Relaxed structures: Ni3Al2

Biaxial strain was applied to Ni3Al2 in the (001) plane. Positive strain is tensile. The atoms and the rest of the lattice relaxed, so that the only stress is the imposed one.

Ni3Al2 (P4/mmm), +0.75% biaxial strain in the (001) plane, spin-polarized, relaxed in PBEsol:
{"group": "P4/mmm", "cell": {"a": 2.9, "c": 13.679}, "sites": [["Al", "2h", 0.5, 0.5, 0.1898], ["Al", "2h", 0.5, 0.5, 0.3971], ["Ni", "1b", 0, 0, 0.5], ["Ni", "1c", 0.5, 0.5, 0], ["Ni", "2g", 0, 0, 0.0948], ["Ni", "2g", 0, 0, 0.2949]]}

Ni3Al2 (P4/mmm), +1.5% biaxial strain in the (001) plane, spin-polarized, relaxed in PBEsol:
{"group": "P4/mmm", "cell": {"a": 2.922, "c": 13.556}, "sites": [["Al", "2h", 0.5, 0.5, 0.1894], ["Al", "2h", 0.5, 0.5, 0.397], ["Ni", "1b", 0, 0, 0.5], ["Ni", "1c", 0.5, 0.5, 0], ["Ni", "2g", 0, 0, 0.0946], ["Ni", "2g", 0, 0, 0.2953]]}

Ni3Al2 (P4/mmm), +2.25% biaxial strain in the (001) plane, spin-polarized, relaxed in PBEsol:
{"group": "P4/mmm", "cell": {"a": 2.943, "c": 13.445}, "sites": [["Al", "2h", 0.5, 0.5, 0.1892], ["Al", "2h", 0.5, 0.5, 0.397], ["Ni", "1b", 0, 0, 0.5], ["Ni", "1c", 0.5, 0.5, 0], ["Ni", "2g", 0, 0, 0.0944], ["Ni", "2g", 0, 0, 0.2956]]}

Ni3Al2 (P4/mmm), +2.25% biaxial strain in the (001) plane, other dimensions held, spin-polarized, relaxed in PBEsol:
{"group": "P4/mmm", "cell": {"a": 2.943, "c": 13.807}, "sites": [["Al", "2h", 0.5, 0.5, 0.189], ["Al", "2h", 0.5, 0.5, 0.3969], ["Ni", "1b", 0, 0, 0.5], ["Ni", "1c", 0.5, 0.5, 0], ["Ni", "2g", 0, 0, 0.0942], ["Ni", "2g", 0, 0, 0.2946]]}
